Relaxed structures: TiSi3O8

In TiSi3O8, one O atom in 24 (site 2 of 3) was replaced by N, P or As. All runs used one cell of 36 atoms, in which the atoms and the lattice relaxed.

N substituting for O (site 2 of 3) in TiSi3O8 (Immm), 1 in 24, spin-polarized, relaxed in PBEsol (Quantum ESPRESSO):
{"group": "Imm2", "cell": {"a": 6.032, "b": 16.571, "c": 6.164}, "sites": [["N", "2b", 0, 0.5, 0.3103], ["O", "2a", 0, 0, 0.3112], ["O", "2a", 0, 0, 0.6884], ["O", "2b", 0, 0.5, 0.6862], ["O", "4d", 0, 0.1663, 0.3136], ["O", "4d", 0, 0.1667, 0.6864], ["O", "4d", 0, 0.3319, 0.3115], ["O", "4d", 0, 0.3332, 0.6886], ["O", "8e", 0.1997, 0.077, 0.9992], ["O", "8e", 0.2001, 0.2561, 0.0003], ["O", "8e", 0.2006, 0.4102, 0.0008], ["Si", "2a", 0, 0, 0.0007], ["Si", "4d", 0, 0.0844, 0.5003], ["Si", "4d", 0, 0.2486, 0.4999], ["Si", "4d", 0, 0.3334, 0.0038], ["Si", "4d", 0, 0.4169, 0.5009], ["Ti", "2b", 0, 0.5, 0.9935], ["Ti", "4d", 0, 0.1671, 0.9994]]}

P substituting for O (site 2 of 3) in TiSi3O8 (Immm), 1 in 24, spin-polarized, relaxed in PBEsol (Quantum ESPRESSO):
{"group": "Imm2", "cell": {"a": 6.043, "b": 16.301, "c": 7.017}, "sites": [["O", "2a", 0, 0, 0.3584], ["O", "2a", 0, 0, 0.6852], ["O", "2b", 0, 0.5, 0.3154], ["O", "4d", 0, 0.1642, 0.6609], ["O", "4d", 0, 0.1652, 0.3211], ["O", "4d", 0, 0.3237, 0.6977], ["O", "4d", 0, 0.3276, 0.3559], ["O", "8e", 0.1914, 0.0777, 0.9813], ["O", "8e", 0.1928, 0.4075, 0.9977], ["O", "8e", 0.1936, 0.2549, 0.9994], ["P", "2b", 0, 0.5, 0.7071], ["Si", "2a", 0, 0, 0.9267], ["Si", "4d", 0, 0.0851, 0.5023], ["Si", "4d", 0, 0.2471, 0.5149], ["Si", "4d", 0, 0.3302, 0.9394], ["Si", "4d", 0, 0.4141, 0.4749], ["Ti", "2b", 0, 0.5, 0.0422], ["Ti", "4d", 0, 0.1663, 0.0585]]}

As substituting for O (site 2 of 3) in TiSi3O8 (Immm), 1 in 24, spin-polarized, relaxed in PBEsol (Quantum ESPRESSO):
{"group": "Imm2", "cell": {"a": 5.992, "b": 16.422, "c": 7.423}, "sites": [["As", "2b", 0, 0.5, 0.6946], ["O", "2a", 0, 0, 0.3626], ["O", "2a", 0, 0, 0.6712], ["O", "2b", 0, 0.5, 0.2935], ["O", "4d", 0, 0.1516, 0.3019], ["O", "4d", 0, 0.162, 0.644], ["O", "4d", 0, 0.3173, 0.7315], ["O", "4d", 0, 0.3241, 0.3863], ["O", "8e", 0.1916, 0.4062, 0.9976], ["O", "8e", 0.1921, 0.0767, 0.9571], ["O", "8e", 0.1942, 0.2526, 0.0206], ["Si", "2a", 0, 0, 0.8969], ["Si", "4d", 0, 0.0857, 0.491], ["Si", "4d", 0, 0.2539, 0.5558], ["Si", "4d", 0, 0.3266, 0.9535], ["Si", "4d", 0, 0.4189, 0.4467], ["Ti", "2b", 0, 0.5, 0.0249], ["Ti", "4d", 0, 0.1611, 0.0668]]}
